Relaxed structures: HgO

A uniaxial stress strained HgO along [010]. Positive strain is tensile. The atoms and the rest of the lattice relaxed, so that the only stress is the imposed one.

HgO (Pnma), relaxed in r2SCAN+D3(BJ) (VASP):
{"group": "Pnma", "cell": {"a": 6.687, "b": 5.492, "c": 3.534}, "sites": [["Hg", "4c", 0.1156, 0.75, 0.7523], ["O", "4c", 0.1358, 0.25, 0.9095]]}

HgO (Pnma), relaxed in r2SCAN+D4 (VASP):
{"group": "Pnma", "cell": {"a": 6.689, "b": 5.513, "c": 3.544}, "sites": [["Hg", "4c", 0.1156, 0.75, 0.7527], ["O", "4c", 0.136, 0.25, 0.9113]]}

HgO (Pnma), -0.8% uniaxial strain along [010], relaxed in r2SCAN+D3(BJ) (VASP):
{"group": "Pnma", "cell": {"a": 6.696, "b": 5.448, "c": 3.541}, "sites": [["Hg", "4c", 0.115, 0.75, 0.7517], ["O", "4c", 0.1363, 0.25, 0.9104]]}

HgO (Pnma), -0.8% uniaxial strain along [010], relaxed in rev-vdW-DF2 (VASP):
{"group": "Pnma", "cell": {"a": 6.735, "b": 5.474, "c": 3.598}, "sites": [["Hg", "4c", 0.1149, 0.75, 0.7521], ["O", "4c", 0.1366, 0.25, 0.9116]]}

HgO (Pnma), -1.6% uniaxial strain along [010], relaxed in r2SCAN+D3(BJ) (VASP):
{"group": "Pnma", "cell": {"a": 6.706, "b": 5.404, "c": 3.549}, "sites": [["Hg", "4c", 0.1144, 0.75, 0.751], ["O", "4c", 0.1367, 0.25, 0.9114]]}

HgO (Pnma), -1.6% uniaxial strain along [010], relaxed in rev-vdW-DF2 (VASP):
{"group": "Pnma", "cell": {"a": 6.745, "b": 5.43, "c": 3.606}, "sites": [["Hg", "4c", 0.1145, 0.75, 0.7514], ["O", "4c", 0.1368, 0.25, 0.9125]]}

HgO (Pnma), -2.4% uniaxial strain along [010], relaxed in r2SCAN+D3(BJ) (VASP):
{"group": "Pnma", "cell": {"a": 6.717, "b": 5.36, "c": 3.558}, "sites": [["Hg", "4c", 0.1136, 0.75, 0.7502], ["O", "4c", 0.1372, 0.25, 0.9125]]}

HgO (Pnma), -2.4% uniaxial strain along [010], relaxed in rev-vdW-DF2 (VASP):
{"group": "Pnma", "cell": {"a": 6.756, "b": 5.386, "c": 3.615}, "sites": [["Hg", "4c", 0.1138, 0.75, 0.7506], ["O", "4c", 0.1373, 0.25, 0.9135]]}

HgO (Pnma), -2.4% uniaxial strain along [010], relaxed in r2SCAN+D4 (VASP):
{"group": "Pnma", "cell": {"a": 6.719, "b": 5.381, "c": 3.568}, "sites": [["Hg", "4c", 0.1138, 0.75, 0.7507], ["O", "4c", 0.1372, 0.25, 0.9143]]}

HgO (Pnma), -2.4% uniaxial strain along [010], other dimensions held, relaxed in r2SCAN+D3(BJ) (VASP):
{"group": "Pnma", "cell": {"a": 6.687, "b": 5.36, "c": 3.535}, "sites": [["Hg", "4c", 0.1139, 0.75, 0.7499], ["O", "4c", 0.1368, 0.25, 0.9071]]}

HgO (Pnma), -2.4% uniaxial strain along [010], other dimensions held, relaxed in rev-vdW-DF2 (VASP):
{"group": "Pnma", "cell": {"a": 6.725, "b": 5.386, "c": 3.591}, "sites": [["Hg", "4c", 0.114, 0.75, 0.7503], ["O", "4c", 0.1369, 0.25, 0.908]]}
